Tetragonal BaSrLa4Cd2O10 from first principles

This crystal was built from BaLa2ZnO5 (I4/mcm) by replacing 50% of the Ba by Sr in an ordered pattern, then replacing Zn by Cd.

How was it computed?
Our DFT code relaxed the cell in r2SCAN, with our DFT code's soft PAW datasets, plane waves to 500 eV, Gaussian smearing of 0.02 eV. That geometry also served for the hybrid HSE06 (VASP). A copy was also relaxed with PBEsol (our DFT code).

Computing times, on virtual CPUs of a shared AMD EPYC server
Method | k-points | One run
r2SCAN (our DFT code) | 4×4×4 | 70 s on 1 CPU
PBEsol (our DFT code) | 4×4×4 | 42 s on 1 CPU
r2SCAN+D3(BJ)-ATM (our DFT code) | 4×4×4 | 37 s on 1 CPU
TASK (VASP) | 4×4×4 | not given
HSE06 (VASP) | 2×2×2 | not given
HISS (our DFT code) | 2×2×2 | 59 s on 1 CPU
HSE06+BSE (VASP) | 5×5×5 | not given
One run is the wall time to compute the 18-atom cell from scratch, at fixed geometry with those k-points, plus any analysis of its bands, orbitals and charges, which differs between methods. The time of a method with +BSE in its name includes its semilocal bands and screening, but not the run whose gap it borrows.

A machine-learned potential finds that this structure, once disturbed, distorts and gains at least 7 meV per atom.

What does the calculation predict?
Band gap (eV): r2SCAN gives 3.39, HSE06 gives 4.35, PBEsol gives 2.87
Formation energy (eV/atom): r2SCAN gives −2.887, PBEsol gives −2.694
Volume per atom (Å³): r2SCAN gives 16.19, PBEsol gives 15.77
Long-wavelength refractive index: r2SCAN gives 2.11, PBEsol gives 2.22

In r2SCAN the gap is nearly direct; the valence edge is mainly O p. Excitons were added by the Bethe-Salpeter equation (HSE06+BSE, in VASP), on PBEsol bands moved rigidly to the gap of HSE06. The equation's k-mesh and limited bands can put its refractive index 5% off, or 10% near the absorption edge. HSE06's gap is often 1 to 3 eV too narrow in a wide-gap crystal, and about 1 eV in a thin film, which puts the excitons too low by as much, and an index up to 15% too high. In HSE06+BSE, the mean refractive index at 589 nm is 2.17.

What is known of its stability?
At 0 K, r2SCAN finds it unstable, with imaginary vibration at the zone centre (down to 46i cm⁻¹).

Where are the atoms?
The crystal is tetragonal (I422). Its primitive cell in fractional coordinates:
a, b, c = 7.82, 7.82, 7.82 Å; α, β, γ = 127.58°, 127.58°, 77.31°
O 0.9768 0.9768 0
O 0.5232 0.5232 0
O 0.0446 0.5105 0.8121
O 0.9895 0.4554 0.1879
O 0.5105 0.6985 0.4659
O 0.4554 0.2675 0.4659
O 0.6985 0.2325 0.1879
O 0.2675 0.8015 0.8121
O 0.2325 0.0446 0.5341
O 0.8015 0.9895 0.5341
Cd 0.75 0.25 0.5
Cd 0.25 0.75 0.5
Sr 0.25 0.25 0
Ba 0.75 0.75 0
La 0.6744 0.1744 0.8488
La 0.3256 0.8256 0.1512
La 0.1744 0.3256 0.5
La 0.8256 0.6744 0.5